Relaxed structures: Pd3Sn

Biaxial strain was applied to Pd3Sn in the (001) plane. Positive strain is tensile. The atoms and the rest of the lattice relaxed, so that the only stress is the imposed one.

Pd3Sn (Pm-3m), relaxed in AM05 (VASP):
{"group": "Pm-3m", "cell": {"a": 3.966}, "sites": [["Pd", "3c", 0, 0.5, 0.5], ["Sn", "1a", 0, 0, 0]]}

Pd3Sn (Pm-3m), +1.2% biaxial strain in the (001) plane, relaxed in r2SCAN (our DFT code):
{"group": "P4/mmm", "cell": {"a": 4.049, "c": 3.946}, "sites": [["Pd", "1c", 0.5, 0.5, 0], ["Pd", "2e", 0, 0.5, 0.5], ["Sn", "1a", 0, 0, 0]]}

Pd3Sn (Pm-3m), +1.2% biaxial strain in the (001) plane, relaxed in PBEsol (Quantum ESPRESSO):
{"group": "P4/mmm", "cell": {"a": 4.023, "c": 3.917}, "sites": [["Pd", "1c", 0.5, 0.5, 0], ["Pd", "2e", 0, 0.5, 0.5], ["Sn", "1a", 0, 0, 0]]}

Pd3Sn (Pm-3m), +1.2% biaxial strain in the (001) plane, relaxed in AM05 (VASP):
{"group": "P4/mmm", "cell": {"a": 4.014, "c": 3.908}, "sites": [["Pd", "1c", 0.5, 0.5, 0], ["Pd", "2e", 0, 0.5, 0.5], ["Sn", "1a", 0, 0, 0]]}

Pd3Sn (Pm-3m), +1.2% biaxial strain in the (001) plane, relaxed in vdW-DF2 (VASP):
{"group": "P4/mmm", "cell": {"a": 4.234, "c": 4.125}, "sites": [["Pd", "1c", 0.5, 0.5, 0], ["Pd", "2e", 0, 0.5, 0.5], ["Sn", "1a", 0, 0, 0]]}

Pd3Sn (Pm-3m), +2.4% biaxial strain in the (001) plane, relaxed in r2SCAN (our DFT code):
{"group": "P4/mmm", "cell": {"a": 4.097, "c": 3.891}, "sites": [["Pd", "1c", 0.5, 0.5, 0], ["Pd", "2e", 0, 0.5, 0.5], ["Sn", "1a", 0, 0, 0]]}

Pd3Sn (Pm-3m), +2.4% biaxial strain in the (001) plane, relaxed in PBEsol (Quantum ESPRESSO):
{"group": "P4/mmm", "cell": {"a": 4.071, "c": 3.863}, "sites": [["Pd", "1c", 0.5, 0.5, 0], ["Pd", "2e", 0, 0.5, 0.5], ["Sn", "1a", 0, 0, 0]]}

Pd3Sn (Pm-3m), +2.4% biaxial strain in the (001) plane, relaxed in AM05 (VASP):
{"group": "P4/mmm", "cell": {"a": 4.062, "c": 3.855}, "sites": [["Pd", "1c", 0.5, 0.5, 0], ["Pd", "2e", 0, 0.5, 0.5], ["Sn", "1a", 0, 0, 0]]}

Pd3Sn (Pm-3m), +2.4% biaxial strain in the (001) plane, relaxed in vdW-DF2 (VASP):
{"group": "P4/mmm", "cell": {"a": 4.285, "c": 4.069}, "sites": [["Pd", "1c", 0.5, 0.5, 0], ["Pd", "2e", 0, 0.5, 0.5], ["Sn", "1a", 0, 0, 0]]}

Pd3Sn (Pm-3m), +3.6% biaxial strain in the (001) plane, relaxed in r2SCAN (our DFT code):
{"group": "P4/mmm", "cell": {"a": 4.145, "c": 3.835}, "sites": [["Pd", "1c", 0.5, 0.5, 0], ["Pd", "2e", 0, 0.5, 0.5], ["Sn", "1a", 0, 0, 0]]}

Pd3Sn (Pm-3m), +3.6% biaxial strain in the (001) plane, relaxed in PBEsol (Quantum ESPRESSO):
{"group": "P4/mmm", "cell": {"a": 4.119, "c": 3.808}, "sites": [["Pd", "1c", 0.5, 0.5, 0], ["Pd", "2e", 0, 0.5, 0.5], ["Sn", "1a", 0, 0, 0]]}

Pd3Sn (Pm-3m), +3.6% biaxial strain in the (001) plane, relaxed in AM05 (VASP):
{"group": "P4/mmm", "cell": {"a": 4.109, "c": 3.801}, "sites": [["Pd", "1c", 0.5, 0.5, 0], ["Pd", "2e", 0, 0.5, 0.5], ["Sn", "1a", 0, 0, 0]]}

Pd3Sn (Pm-3m), +3.6% biaxial strain in the (001) plane, relaxed in vdW-DF2 (VASP):
{"group": "P4/mmm", "cell": {"a": 4.335, "c": 4.008}, "sites": [["Pd", "1c", 0.5, 0.5, 0], ["Pd", "2e", 0, 0.5, 0.5], ["Sn", "1a", 0, 0, 0]]}

Pd3Sn (Pm-3m), +3.6% biaxial strain in the (001) plane, other dimensions held, relaxed in r2SCAN (our DFT code):
{"group": "P4/mmm", "cell": {"a": 4.145, "c": 4.001}, "sites": [["Pd", "1c", 0.5, 0.5, 0], ["Pd", "2e", 0, 0.5, 0.5], ["Sn", "1a", 0, 0, 0]]}

Pd3Sn (Pm-3m), +3.6% biaxial strain in the (001) plane, other dimensions held, relaxed in PBEsol (Quantum ESPRESSO):
{"group": "P4/mmm", "cell": {"a": 4.119, "c": 3.976}, "sites": [["Pd", "1c", 0.5, 0.5, 0], ["Pd", "2e", 0, 0.5, 0.5], ["Sn", "1a", 0, 0, 0]]}

Pd3Sn (Pm-3m), +3.6% biaxial strain in the (001) plane, other dimensions held, relaxed in AM05 (VASP):
{"group": "P4/mmm", "cell": {"a": 4.109, "c": 3.966}, "sites": [["Pd", "1c", 0.5, 0.5, 0], ["Pd", "2e", 0, 0.5, 0.5], ["Sn", "1a", 0, 0, 0]]}

Pd3Sn (Pm-3m), +3.6% biaxial strain in the (001) plane, other dimensions held, relaxed in vdW-DF2 (VASP):
{"group": "P4/mmm", "cell": {"a": 4.335, "c": 4.184}, "sites": [["Pd", "1c", 0.5, 0.5, 0], ["Pd", "2e", 0, 0.5, 0.5], ["Sn", "1a", 0, 0, 0]]}
